Orthorhombic Pd5Si3 from first principles

Pd5Si3 was derived from Co5Ge3 (Cmmm) by replacing Ge by Si, then replacing Co by Pd.

Structure relaxed by r2SCAN in the program VASP. Relaxed separately: PBEsol (VASP) and the machine-learned potential PET-OMat-S.

Computing times, on virtual CPUs of a shared Intel Xeon server
Method | k-points | One run
r2SCAN (VASP) | 7×7×10 | 2.2 min on 6 CPUs
PBEsol (VASP) | 7×7×10 | 1.8 min on 1 CPU
r2SCAN-L (VASP) | 7×7×10 | 2.2 min on 2 CPUs
PET-OMat-S | n/a | under 1 s on 1 CPU
One run is the wall time to compute the 8-atom cell from scratch, at fixed geometry with those k-points, plus any analysis of its bands, orbitals and charges, which differs between methods.

A machine-learned potential finds that this structure, once disturbed, distorts and gains at least 103 meV per atom. The density of states is a broadened average over interpolated bands, and can be 20% or more from the value at the Fermi level itself.

The crystal is orthorhombic (Cmmm). Its primitive cell in extended XYZ format, in Å:
8
Lattice="0 3.4563 -4.2193 0 3.4563 4.2193 3.8987 0 0" pbc="T T T"
Pd 0 0 0
Pd 0 1.728 2.11
Pd 0 1.728 -2.11
Pd 1.949 2.076 0
Pd 1.949 4.836 0
Si 0 3.456 0
Si 1.949 3.456 -2.6
Si 1.949 3.456 2.6

Property | r2SCAN | PBEsol | PET-OMat-S
Formation energy (eV/atom) | −0.417 | −0.531 | −0.458
Volume per atom (Å³) | 14.21 | 13.89 | 14.50
Bulk modulus (GPa) | n/a | n/a | 142
Density of states at E_F (states/eV per atom) | 0.37 | 0.41 | n/a

It has no band gap in r2SCAN, and the states at the Fermi level are mainly Pd d.

At 0 K, PET-OMat-S finds it unstable, with imaginary vibration at the zone centre (down to 106i cm⁻¹).